Relaxed structures: TiCl3

One point defect at a time was put into TiCl3: Ti vacancy; Cl interstitial; Ti interstitial. The perfect cell has 24 atoms. Its lattice was held, and the atoms relaxed.

A neutral Ti vacancy in TiCl3 (P63/mcm), 24-atom cell, spin-polarized, relaxed in PBE+D3(BJ) (VASP):
{"group": "R-3m", "cell": {"a": 10.704, "c": 16.932}, "sites": [["Cl", "18h", 0.1006, 0.2011, 0.2507], ["Cl", "18h", 0.1045, 0.2091, 0.5826], ["Cl", "18h", 0.1056, 0.2112, 0.9132], ["Ti", "3b", 0, 0, 0.5], ["Ti", "6c", 0, 0, 0.1453], ["Ti", "6c", 0, 0, 0.3354]]}

A neutral Cl interstitial in TiCl3 (P63/mcm), 24-atom cell, spin-polarized, relaxed in PBE+D3(BJ) (VASP):
25
Lattice="-3.09 -5.352 5.6439 6.18 0 5.6439 -3.09 5.352 5.6439" pbc="T T T"
Ti 0.056 -0.012 2.853
Cl 1.285 1.54 4.093
Cl -2.194 -3.706 4.261
Cl 1.083 -1.581 4.342
Cl 4.239 -0.14 4.317
Cl -1.854 0.167 4.262
Cl -2.098 3.622 4.367
Ti 0.097 0.102 5.654
Ti -3.096 5.311 5.7
Cl -0.294 2.057 6.757
Cl -1.073 -1.516 6.981
Cl 1.84 -0.101 7.238
Ti -0.406 0.19 8.522
Cl -2.356 1.316 8.522
Cl 0.968 -1.61 9.806
Cl 0.738 1.62 10.064
Cl -1.968 -0.841 10.287
Ti -0.079 -0.203 11.39
Cl 2.202 -3.668 12.728
Cl 1.871 -0.215 12.702
Cl -4.225 -0.061 12.677
Cl -1.111 1.455 12.783
Cl 2.073 3.686 12.783
Cl -0.73 -1.95 12.951
Ti 0 -0.109 14.192
